Relaxed structures: MgSe

In MgSe, a fraction x of the Mg atoms was replaced by Ca. Every composition used one cell of 8 atoms with 4 of these sites, and the atoms and the lattice relaxed.

CaMgSe2 (P4/mmm), relaxed in SCAN (GPAW):
{"group": "P4/mmm", "cell": {"a": 4.051, "c": 5.733}, "sites": [["Ca", "1d", 0.5, 0.5, 0.5], ["Mg", "1a", 0, 0, 0], ["Se", "1b", 0, 0, 0.5], ["Se", "1c", 0.5, 0.5, 0]]}
